Relaxed structures: TaNb3AsP3

One point defect at a time was put into TaNb3AsP3: Ta-on-Nb antisite (next to 2 As and 4 P); Nb vacancy (next to 4 As and 2 P). The perfect cell has 32 atoms. Its lattice was held, and the atoms relaxed.

TaNb3AsP3 (Pmm2), relaxed in r2SCAN:
{"group": "Pmm2", "cell": {"a": 3.357, "b": 3.369, "c": 11.535}, "sites": [["As", "1a", 0, 0, 0.0831], ["Nb", "1b", 0, 0.5, 0.2567], ["Nb", "1c", 0.5, 0, 0.7473], ["Nb", "1d", 0.5, 0.5, 0.9935], ["P", "1b", 0, 0.5, 0.829], ["P", "1c", 0.5, 0, 0.337], ["P", "1d", 0.5, 0.5, 0.5823], ["Ta", "1a", 0, 0, 0.5015]]}

A neutral Ta-on-Nb antisite (next to 2 As and 4 P) in TaNb3AsP3 (Pmm2), 32-atom cell, relaxed in r2SCAN:
{"group": "Fmm2", "cell": {"a": 6.737, "b": 13.428, "c": 23.07}, "sites": [["As", "8b", 0.25, 0.25, 0.2915], ["As", "8d", 0.2496, 0, 0.2918], ["Nb", "4a", 0, 0, 0.8783], ["Nb", "8c", 0, 0.1249, 0.7468], ["Nb", "8c", 0, 0.1251, 0.2469], ["Nb", "8c", 0, 0.2498, 0.3782], ["Nb", "16e", 0.2499, 0.125, 0.1237], ["P", "4a", 0, 0, 0.1646], ["P", "4a", 0, 0, 0.6645], ["P", "8c", 0, 0.1249, 0.0411], ["P", "8c", 0, 0.1251, 0.5412], ["P", "8c", 0, 0.25, 0.6646], ["P", "16e", 0.2498, 0.1249, 0.4184], ["Ta", "4a", 0, 0, 0.3786], ["Ta", "8b", 0.25, 0.25, 0.0007], ["Ta", "8d", 0.2494, 0, 0.5007]]}

A neutral Ta-on-Nb antisite (next to 2 As and 4 P) in TaNb3AsP3 (Pmm2), 32-atom cell, relaxed in PBE:
{"group": "Fmm2", "cell": {"a": 6.759, "b": 13.47, "c": 23.051}, "sites": [["As", "8b", 0.25, 0.25, 0.2086], ["As", "8d", 0.2498, 0, 0.2084], ["Nb", "4a", 0, 0, 0.6216], ["Nb", "8c", 0, 0.125, 0.7534], ["Nb", "8c", 0, 0.1252, 0.2533], ["Nb", "8c", 0, 0.2497, 0.1216], ["Nb", "16e", 0.2499, 0.125, 0.3762], ["P", "4a", 0, 0, 0.3356], ["P", "4a", 0, 0, 0.8356], ["P", "8c", 0, 0.1249, 0.4588], ["P", "8c", 0, 0.1251, 0.9587], ["P", "8c", 0, 0.25, 0.8356], ["P", "16e", 0.2499, 0.125, 0.5817], ["Ta", "4a", 0, 0, 0.1213], ["Ta", "8b", 0.25, 0.25, 0.4992], ["Ta", "8d", 0.2495, 0, 0.9991]]}

A neutral Nb vacancy (next to 4 As and 2 P) in TaNb3AsP3 (Pmm2), 32-atom cell, relaxed in r2SCAN:
{"group": "Fmm2", "cell": {"a": 6.737, "b": 13.428, "c": 23.07}, "sites": [["As", "16e", 0.2444, 0.1216, 0.6658], ["Nb", "4a", 0, 0, 0.1232], ["Nb", "8b", 0.25, 0.25, 0.4987], ["Nb", "8c", 0, 0.1242, 0.2526], ["Nb", "8c", 0, 0.126, 0.7534], ["Nb", "8c", 0, 0.2464, 0.1218], ["Nb", "8d", 0.2463, 0, 0.4985], ["P", "4a", 0, 0, 0.4157], ["P", "4a", 0, 0, 0.9165], ["P", "8b", 0.25, 0.25, 0.2932], ["P", "8c", 0, 0.1219, 0.0394], ["P", "8c", 0, 0.1271, 0.542], ["P", "8c", 0, 0.2498, 0.4164], ["P", "8d", 0.246, 0, 0.7932], ["Ta", "16e", 0.249, 0.125, 0.8755]]}

A neutral Nb vacancy (next to 4 As and 2 P) in TaNb3AsP3 (Pmm2), 32-atom cell, relaxed in PBE:
{"group": "Fmm2", "cell": {"a": 6.759, "b": 13.47, "c": 23.051}, "sites": [["As", "16e", 0.2424, 0.1208, 0.8346], ["Nb", "4a", 0, 0, 0.3771], ["Nb", "8b", 0.25, 0.25, 0.001], ["Nb", "8c", 0, 0.1242, 0.2475], ["Nb", "8c", 0, 0.1258, 0.7464], ["Nb", "8c", 0, 0.2457, 0.378], ["Nb", "8d", 0.2463, 0, 0.0013], ["P", "4a", 0, 0, 0.0841], ["P", "4a", 0, 0, 0.5833], ["P", "8b", 0.25, 0.25, 0.2071], ["P", "8c", 0, 0.1221, 0.4609], ["P", "8c", 0, 0.1267, 0.9575], ["P", "8c", 0, 0.2497, 0.0834], ["P", "8d", 0.2464, 0, 0.7069], ["Ta", "16e", 0.249, 0.125, 0.6244]]}
